Tetragonal Sn14SiC from first principles

Sn14SiC was derived from Ge7Si (P-4m2; itself made from Ge by substitution) by replacing Ge by Sn, then replacing 50% of the Si by C in an ordered pattern.

VASP relaxed the cell in r2SCAN, with PBE PAW potentials (C, Si, Sn_d), a 520 eV cutoff, Gaussian smearing of 0.1 eV. That geometry also served for LDA (VASP). A copy was also relaxed with PBEsol (GPAW) and the machine-learned potential PET-OMat-S.

Computing times, on virtual CPUs of a shared Intel Xeon server
Method | k-points | One run
r2SCAN (VASP) | 5×5×5 | not given
r2SCAN (GPAW) | 5×5×5 | 2 h on 8 CPUs
PBEsol (GPAW) | 5×5×5 | 11 min on 8 CPUs
LDA (VASP) | 5×5×5 | not given
HSE06 (VASP) | 3×3×3 | not given
PET-OMat-S | n/a | under 1 s on 1 CPU
One run is the wall time to compute the 16-atom cell from scratch, at fixed geometry with those k-points, plus any analysis of its bands, orbitals and charges, which differs between methods.

The formation energy's elemental references include diamond-cubic C. The density of states is a broadened average over interpolated bands, and can be 20% or more from the value at the Fermi level itself.

Method | Formation energy (eV/atom) | Volume per atom (Å³) | Bulk modulus (GPa) | Density of states within 0.4 eV of E_F (states/eV per atom)
r2SCAN | 0.238 | 31.34 | n/a | 0.16
PBEsol | 0.224 | 30.68 | n/a | 0.20
PET-OMat-S | 0.227 | 32.40 | 40 | n/a
LDA | n/a | n/a | n/a | 0.20

It has no band gap in r2SCAN, and the states at the Fermi level are mainly Sn p. The tight-binding model GFN1-xTB has no result, as it relaxes the crystal to another structure.

At 0 K, PET-OMat-S finds no imaginary vibration in a supercell of 64 atoms. In r2SCAN it is unstable against its elements.

The crystal is tetragonal, I-42m (No. 121), with a = 6.294 Å, c = 25.316 Å. Its sites are C 2a (0, 0, 0); Si 2b (0, 0, 1/2); Sn 8i (0.279, 0.279, 0.4520), 8h (0, 1/2, 0.1155), 8i (0.266, 0.266, 0.1826), 4e (0, 0, 0.2429).